Relaxed structures: GaAl2PAs2

The amount of Te in GaAl2PAs2 was varied, by putting it in place of one P atom in cells of 54, 36 and 24 atoms. In each cell the atoms and the lattice relaxed.

GaAl2PAs2 (Cm), relaxed in r2SCAN+D3(BJ)-ATM:
{"group": "Cm", "cell": {"a": 13.097, "b": 3.953, "c": 5.581, "beta": 115.2}, "sites": [["Al", "2a", 0.1707, 0.5, 0.6655], ["Al", "2a", 0.3332, 0, 0.344], ["As", "2a", 0.1674, 0, 0.9177], ["As", "2a", 0.4993, 0, 0.2498], ["Ga", "2a", 0.4959, 0.5, 0.9905], ["P", "2a", 0.3335, 0.5, 0.5824]]}

Te substituting for P in GaAl2PAs2 (Cm), 11.1% Te, relaxed in r2SCAN:
54
Lattice="-9.0006 5.9713 5.0747 -9.0006 -5.9713 5.0747 1.8145 5.9713 10.1748" pbc="T T T"
As -1.82 1.996 3.821
Ga -8.989 -1.978 5.126
Ga -8.989 1.978 5.126
Ga -2.361 3.985 5.139
As -4.802 0 5.495
As -4.792 3.95 5.479
Al -5.44 -1.979 6.793
Al -5.44 1.979 6.793
Al 1.145 3.984 6.786
P -7.79 -1.95 7.185
P -7.79 1.95 7.185
P -1.195 3.98 7.21
Te -7.804 5.971 7.195
Al -8.372 0 8.42
Al -1.763 1.992 8.418
Al -8.43 -3.76 8.548
Al -8.43 3.76 8.548
As -10.787 0 8.888
As -4.175 1.983 8.898
As -10.82 3.975 8.896
As -4.155 5.971 8.933
Ga -11.362 1.986 10.213
Ga -4.747 3.961 10.219
Ga -11.363 5.971 10.228
Ga -4.747 7.981 10.219
As -7.201 0 10.583
As -13.793 2.022 10.554
As -7.183 3.977 10.616
As -0.646 5.971 10.589
As -7.183 7.966 10.616
Al -14.193 0 11.816
Al -7.856 1.987 11.861
Al -1.248 3.963 11.868
Al -7.861 5.971 11.877
Al -1.248 7.979 11.868
P -10.195 1.992 12.285
P -3.587 3.98 12.294
P -10.196 5.971 12.291
P -3.587 7.963 12.294
Al -10.765 0 13.483
Al -10.763 3.98 13.492
Al -4.156 5.971 13.502
As -6.57 2.03 13.948
As -6.57 9.913 13.948
As -13.176 3.988 13.972
As -6.574 5.971 13.976
Ga -7.303 0 15.041
Ga -13.764 5.971 15.295
As -9.603 3.988 15.662
As -9.603 7.955 15.662
Al -10.243 5.971 16.952
P -12.587 5.971 17.362
Al -13.15 3.988 18.563
Al -13.15 7.955 18.563

Te substituting for P in GaAl2PAs2 (Cm), 11.1% Te, relaxed in PBEsol:
54
Lattice="-8.984 5.9688 5.0655 -8.984 -5.9688 5.0655 1.8097 5.9688 10.1539" pbc="T T T"
As -1.82 1.994 3.817
Ga -8.971 -1.976 5.116
Ga -8.971 1.976 5.116
Ga -2.356 3.983 5.128
As -4.79 0 5.484
As -4.782 3.945 5.468
Al -5.432 -1.977 6.781
Al -5.432 1.977 6.781
Al 1.139 3.982 6.771
P -7.778 -1.947 7.166
P -7.778 1.947 7.166
P -1.197 3.978 7.194
Te -7.794 5.969 7.181
Al -8.356 0 8.402
Al -1.759 1.991 8.398
Al -8.413 -3.754 8.531
Al -8.413 3.754 8.531
As -10.77 0 8.876
As -4.169 1.981 8.884
As -10.804 3.975 8.883
As -4.151 5.969 8.924
Ga -11.34 1.985 10.194
Ga -4.736 3.958 10.2
Ga -11.34 5.969 10.209
Ga -4.736 7.979 10.2
As -13.766 2.024 10.533
As -7.185 0 10.563
As -7.164 3.977 10.598
As -0.646 5.969 10.568
As -7.164 7.961 10.598
Al -14.168 0 11.794
Al -7.845 1.987 11.837
Al -1.25 3.961 11.842
Al -1.25 7.977 11.842
Al -7.851 5.969 11.854
P -10.181 1.991 12.26
P -3.585 3.978 12.27
P -10.182 5.969 12.267
P -3.585 7.959 12.27
Al -10.746 0 13.452
Al -10.743 3.977 13.463
Al -4.148 5.969 13.471
As -6.559 2.032 13.924
As -6.559 9.905 13.924
As -13.153 3.988 13.95
As -6.564 5.969 13.951
Ga -7.288 0 15.01
Ga -13.738 5.969 15.266
As -9.583 3.987 15.631
As -9.583 7.95 15.631
Al -10.229 5.969 16.92
P -12.568 5.969 17.327
Al -13.126 3.987 18.523
Al -13.126 7.951 18.523

Te substituting for P in GaAl2PAs2 (Cm), 11.1% Te, relaxed in r2SCAN+D3(BJ)-ATM:
54
Lattice="-8.9677 5.9496 5.0557 -8.9677 -5.9496 5.0557 1.8086 5.9496 10.138" pbc="T T T"
As -1.814 1.988 3.808
Ga -8.957 -1.97 5.107
Ga -8.957 1.97 5.107
Ga -2.353 3.971 5.12
As -4.784 0 5.474
As -4.775 3.934 5.459
Al -5.42 -1.972 6.768
Al -5.42 1.972 6.768
Al 1.142 3.969 6.762
P -7.762 -1.942 7.157
P -7.762 1.942 7.157
P -1.19 3.965 7.183
Te -7.776 5.95 7.168
Al -8.341 0 8.389
Al -1.755 1.984 8.387
Al -8.399 -3.746 8.516
Al -8.399 3.746 8.516
As -10.748 0 8.855
As -4.16 1.976 8.865
As -10.781 3.961 8.863
As -4.14 5.95 8.901
Ga -11.32 1.979 10.176
Ga -4.729 3.947 10.182
Ga -11.322 5.95 10.19
Ga -4.729 7.952 10.182
As -7.173 0 10.544
As -13.742 2.015 10.514
As -0.643 5.95 10.55
As -7.155 3.963 10.577
As -7.155 7.936 10.577
Al -14.141 0 11.773
Al -7.826 1.98 11.818
Al -1.242 3.949 11.825
Al -7.831 5.95 11.834
Al -1.242 7.95 11.825
P -10.158 1.984 12.239
P -3.574 3.966 12.249
P -10.158 5.95 12.245
P -3.574 7.933 12.249
Al -10.725 0 13.432
Al -10.723 3.965 13.443
Al -4.14 5.95 13.453
As -6.545 2.023 13.898
As -13.127 3.974 13.921
As -6.549 5.95 13.925
As -6.545 9.876 13.898
Ga -7.275 0 14.986
Ga -13.713 5.95 15.239
As -9.567 3.973 15.604
As -9.567 7.926 15.604
Al -10.205 5.95 16.891
P -12.54 5.95 17.298
Al -13.101 3.973 18.494
Al -13.101 7.926 18.494

Te substituting for P in GaAl2PAs2 (Cm), 16.7% Te, relaxed in r2SCAN:
36
Lattice="-4.2318 -5.9773 -5.1061 -4.2318 5.9773 -5.1061 4.7883 0 -10.1725" pbc="T T T"
Te -2.467 0 -18.267
Ga 0.578 -2.001 -15.222
Ga -6.029 0 -15.217
Ga 0.578 2.001 -15.222
As -1.85 -2.002 -14.822
As -1.85 2.002 -14.822
Al -2.522 0 -13.567
P 1.776 -1.957 -13.165
P -4.857 0 -13.164
P 1.776 1.957 -13.165
Al -5.422 -1.987 -11.974
Al 1.159 0 -11.957
Al -5.422 1.987 -11.974
Al 1.138 -3.767 -11.795
Al 1.138 3.767 -11.795
As -1.247 0 -11.466
As -1.253 -3.984 -11.44
As -1.253 3.984 -11.44
Ga -1.803 -1.989 -10.13
Ga -1.803 1.989 -10.13
As -4.24 -2.012 -9.816
As 2.302 0 -9.776
As -4.24 2.012 -9.816
Al -4.634 0 -8.53
Al 1.72 -1.989 -8.449
Al 1.72 1.989 -8.449
P -0.627 -1.991 -8.059
P -0.627 1.991 -8.059
Al -1.162 0 -6.837
As -3.618 -3.948 -6.426
As -3.618 3.948 -6.426
As -3.576 0 -6.338
As -0.004 0 -4.671
Al -0.667 -1.997 -3.412
Al -0.667 1.997 -3.412
Ga -0.135 0 -0.221

Te substituting for P in GaAl2PAs2 (Cm), 16.7% Te, relaxed in PBEsol:
36
Lattice="-4.2197 -5.9798 -5.0935 -4.2197 5.9798 -5.0935 4.7903 0 -10.1605" pbc="T T T"
Te -2.452 0 -18.235
Ga 0.597 -2 -15.2
Ga -6.002 0 -15.186
Ga 0.597 2 -15.2
As -1.825 -2.001 -14.792
As -1.825 2.001 -14.792
Al -2.509 0 -13.543
P 1.786 -1.956 -13.146
P -4.84 0 -13.137
P 1.786 1.956 -13.146
Al -5.399 -1.99 -11.955
Al -5.399 1.99 -11.955
Al 1.168 0 -11.94
Al 1.147 -3.764 -11.777
Al 1.147 3.764 -11.777
As -1.245 -3.987 -11.416
As -1.237 0 -11.442
As -1.245 3.987 -11.416
Ga -1.788 -1.99 -10.114
Ga -1.788 1.99 -10.114
As -4.221 -2.015 -9.797
As 2.308 0 -9.759
As -4.221 2.015 -9.797
Al -4.62 0 -8.512
Al 1.721 -1.991 -8.441
Al 1.721 1.991 -8.441
P -0.622 -1.991 -8.046
P -0.622 1.991 -8.046
Al -1.154 0 -6.829
As -3.601 -3.946 -6.404
As -3.601 3.946 -6.404
As -3.563 0 -6.317
As 0.004 0 -4.661
Al -0.662 -1.998 -3.404
Al -0.662 1.998 -3.404
Ga -0.135 0 -0.226

Te substituting for P in GaAl2PAs2 (Cm), 16.7% Te, relaxed in r2SCAN+D3(BJ)-ATM:
36
Lattice="-4.2171 -5.9559 -5.0875 -4.2171 5.9559 -5.0875 4.7696 0 -10.1339" pbc="T T T"
Te -2.461 0 -18.199
Ga 0.574 -1.994 -15.165
Ga -6.01 0 -15.161
Ga 0.574 1.994 -15.165
As -1.844 -1.995 -14.766
As -1.844 1.995 -14.766
Al -2.515 0 -13.516
P 1.768 -1.95 -13.116
P -4.842 0 -13.116
P 1.768 1.95 -13.116
Al -5.403 -1.981 -11.93
Al 1.154 0 -11.912
Al -5.403 1.981 -11.93
Al 1.132 -3.754 -11.75
Al 1.132 3.754 -11.75
As -1.251 -3.97 -11.398
As -1.244 0 -11.423
As -1.251 3.97 -11.398
Ga -1.798 -1.982 -10.092
Ga -1.798 1.982 -10.092
As -4.226 -2.005 -9.781
As -4.226 2.005 -9.781
As 2.292 0 -9.738
Al -4.618 0 -8.498
Al 1.712 -1.982 -8.417
Al 1.712 1.982 -8.417
P -0.627 -1.983 -8.029
P -0.627 1.983 -8.029
Al -1.159 0 -6.811
As -3.605 -3.933 -6.402
As -3.605 3.933 -6.402
As -3.564 0 -6.313
As -0.004 0 -4.654
Al -0.664 -1.99 -3.4
Al -0.664 1.99 -3.4
Ga -0.134 0 -0.219

Te substituting for P in GaAl2PAs2 (Cm), 25% Te, relaxed in r2SCAN:
24
Lattice="-2.4133 4.0188 5.1168 2.4133 4.0188 -5.1168 -10.8316 -4.0188 -5.1035" pbc="T T T"
Te -7.232 0 -8.081
Al -7.857 2.236 -6.713
Ga -4.134 2.01 -5.059
Ga -10.816 0 -5.049
As -6.573 1.991 -4.656
As -0.127 4.019 -4.715
Al -7.261 0 -3.381
Al -0.675 2 -3.432
Al -6.99 4.019 -3.393
P -9.614 0 -2.983
P -3.004 2.007 -2.972
Al -3.618 0 -1.813
Al -3.527 4.019 -1.776
Al -10.27 1.783 -1.596
As -6.02 0 -1.27
As 0.569 2.028 -1.3
As 0.569 6.009 -1.3
As -5.924 4.019 -1.215
Ga -0.194 0 -0.207
Ga -6.547 2.008 0.057
As -2.412 4.019 0.426
As -8.987 2.028 0.461
Al -3.088 2.019 1.684
P -5.418 2.012 2.145

Te substituting for P in GaAl2PAs2 (Cm), 25% Te, relaxed in PBEsol:
24
Lattice="-2.4094 4.0195 5.1074 2.4094 4.0195 -5.1074 -10.8195 -4.0195 -5.0966" pbc="T T T"
Te -7.229 0 -8.071
Al -7.846 2.238 -6.705
Ga -4.124 2.011 -5.052
Ga -10.804 0 -5.042
As -0.132 4.02 -4.706
As -6.56 1.989 -4.649
Al -7.252 0 -3.374
Al -0.678 1.998 -3.428
Al -6.984 4.02 -3.386
P -9.602 0 -2.988
P -3.005 2.007 -2.966
Al -3.615 0 -1.814
Al -3.522 4.02 -1.777
Al -10.256 1.782 -1.598
As -6.015 0 -1.262
As 0.566 2.031 -1.295
As 0.566 6.008 -1.295
As -5.916 4.02 -1.205
Ga -0.195 0 -0.204
Ga -6.534 2.008 0.055
As -2.407 4.02 0.423
As -8.969 2.031 0.459
Al -3.088 2.022 1.679
P -5.415 2.012 2.141

Te substituting for P in GaAl2PAs2 (Cm), 25% Te, relaxed in r2SCAN+D3(BJ)-ATM:
24
Lattice="-2.4037 4.0025 5.0977 2.4037 4.0025 -5.0977 -10.7913 -4.0025 -5.0857" pbc="T T T"
Te -7.205 0 -8.052
Al -7.827 2.226 -6.689
Ga -10.777 0 -5.031
Ga -4.118 2.003 -5.04
As -0.128 4.002 -4.698
As -6.548 1.982 -4.64
Al -7.233 0 -3.37
Al -0.673 1.992 -3.42
Al -6.963 4.002 -3.381
P -9.578 0 -2.976
P -2.994 1.999 -2.961
Al -3.605 0 -1.808
Al -3.514 4.002 -1.769
Al -10.231 1.776 -1.591
As -5.999 0 -1.266
As 0.567 2.021 -1.296
As 0.567 5.984 -1.296
As -5.902 4.002 -1.209
Ga -0.193 0 -0.204
Ga -6.522 2 0.058
As -2.403 4.002 0.425
As -8.951 2.021 0.458
Al -3.077 2.011 1.678
P -5.398 2.004 2.137
